Relaxed structures: NiCu3Al2

The amount of Zn in NiCu3Al2 was varied, by putting it in place of one Al atom (site 1 of 4) in cells of 36 and 12 atoms. In each cell the atoms and the lattice relaxed.

NiCu3Al2 (P3m1), relaxed in HSE06:
{"group": "P3m1", "cell": {"a": 2.694, "c": 24.541}, "sites": [["Al", "1a", 0, 0, 0.494], ["Al", "1a", 0, 0, 0.8443], ["Al", "1c", "2/3", "1/3", 0.2428], ["Al", "1c", "2/3", "1/3", 0.591], ["Cu", "1a", 0, 0, 0.1592], ["Cu", "1a", 0, 0, 0.3265], ["Cu", "1a", 0, 0, 0.6753], ["Cu", "1a", 0, 0, 0.9998], ["Cu", "1b", "1/3", "2/3", 0.4102], ["Cu", "1b", "1/3", "2/3", 0.7594], ["Ni", "1b", "1/3", "2/3", 0.079], ["Ni", "1c", "2/3", "1/3", 0.9185]]}

Zn substituting for Al (site 1 of 4) in NiCu3Al2 (P3m1), 8.33% Zn, spin-polarized, relaxed in r2SCAN:
{"group": "P31m", "cell": {"a": 4.598, "c": 24.44}, "sites": [["Al", "1a", 0, 0, 0.5903], ["Al", "2b", "1/3", "2/3", 0.2441], ["Al", "2b", "1/3", "2/3", 0.5903], ["Al", "3c", 0, 0.3333, 0.4942], ["Al", "3c", 0, 0.3333, 0.842], ["Cu", "3c", 0, 0.3333, 0.6743], ["Cu", "3c", 0, 0.3339, 0], ["Cu", "3c", 0, 0.3354, 0.3279], ["Cu", "3c", 0, 0.3363, 0.1604], ["Cu", "3c", 0, 0.6667, 0.7575], ["Cu", "3c", 0, 0.6671, 0.4105], ["Ni", "1a", 0, 0, 0.9191], ["Ni", "2b", "1/3", "2/3", 0.9191], ["Ni", "3c", 0, 0.669, 0.0798], ["Zn", "1a", 0, 0, 0.2439]]}

Zn substituting for Al (site 1 of 4) in NiCu3Al2 (P3m1), 8.33% Zn, spin-polarized, relaxed in PBEsol:
{"group": "P31m", "cell": {"a": 4.587, "c": 24.388}, "sites": [["Al", "1a", 0, 0, 0.4092], ["Al", "2b", "1/3", "2/3", 0.4093], ["Al", "2b", "1/3", "2/3", 0.7563], ["Al", "3c", 0, 0.6666, 0.1577], ["Al", "3c", 0, 0.6667, 0.5065], ["Cu", "3c", 0, 0.3331, 0.5903], ["Cu", "3c", 0, 0.3333, 0.2421], ["Cu", "3c", 0, 0.6646, 0.84], ["Cu", "3c", 0, 0.665, 0.6728], ["Cu", "3c", 0, 0.6666, 0.325], ["Cu", "3c", 0, 0.6667, 0.9996], ["Ni", "1a", 0, 0, 0.0804], ["Ni", "2b", "1/3", "2/3", 0.0803], ["Ni", "3c", 0, 0.3329, 0.9201], ["Zn", "1a", 0, 0, 0.7565]]}

Zn substituting for Al (site 1 of 4) in NiCu3Al2 (P3m1), 25% Zn, spin-polarized, relaxed in r2SCAN:
12
Lattice="2.6398 0 0 -1.3199 2.2861 0 0 0 24.563" pbc="T T T"
Ni 0 1.524 1.953
Cu 0 0 3.919
Zn 1.32 0.762 5.994
Cu 0 0 8.071
Cu 0 1.524 10.089
Al 0 0 12.143
Al 1.32 0.762 14.51
Cu 0 0 16.569
Cu 0 1.524 18.607
Al 0 0 20.679
Ni 1.32 0.762 22.57
Cu 0 0 24.556

Zn substituting for Al (site 1 of 4) in NiCu3Al2 (P3m1), 25% Zn, spin-polarized, relaxed in PBEsol:
12
Lattice="2.6344 0 0 -1.3172 2.2814 0 0 0 24.4934" pbc="T T T"
Cu 0 0 0.006
Ni 0 1.521 1.953
Cu 0 0 3.906
Zn 1.317 0.76 5.965
Cu 0 0 8.027
Cu 0 1.521 10.033
Al 0 0 12.088
Al 1.317 0.76 14.478
Cu 0 0 16.54
Cu 0 1.521 18.566
Al 0 0 20.63
Ni 1.317 0.76 22.523
